Relaxed structures: Al2AsSb

In Al2AsSb, every Al atom was replaced by Ga or In. Each began in the structure of Al2AsSb, and the atoms and the lattice relaxed within its symmetry.

Al2AsSb (P-4m2), relaxed in revPBE (VASP):
{"group": "P-4m2", "cell": {"a": 4.253, "c": 6.019}, "sites": [["Al", "2g", 0, 0.5, 0.2313], ["As", "1a", 0, 0, 0], ["Sb", "1c", 0.5, 0.5, 0.5]]}

In2AsSb (P-4m2), relaxed in revPBE (VASP):
{"group": "P-4m2", "cell": {"a": 4.575, "c": 6.468}, "sites": [["As", "1a", 0, 0, 0], ["In", "2g", 0, 0.5, 0.2338], ["Sb", "1c", 0.5, 0.5, 0.5]]}

Ga2AsSb (P-4m2), held on the lattice of Al2AsSb, relaxed in PBE (CP2K):
{"group": "P-4m2", "cell": {"a": 4.231, "c": 5.982}, "sites": [["As", "1a", 0, 0, 0], ["Ga", "2g", 0, 0.5, 0.2301], ["Sb", "1c", 0.5, 0.5, 0.5]]}
